Relaxed structures: AlBO3

In AlBO3, every Al atom was replaced by Sc, V or Ga. Each began in the structure of AlBO3, and the atoms and the lattice relaxed within its symmetry.

VBO3 (R-3c), held on the lattice of AlBO3, spin-polarized, relaxed in PBE:
{"group": "R-3c", "cell": {"a": 4.505, "c": 13.921}, "sites": [["B", "6a", 0, 0, 0.25], ["O", "18e", 0, 0.303, 0.25], ["V", "6b", 0, 0, 0]]}
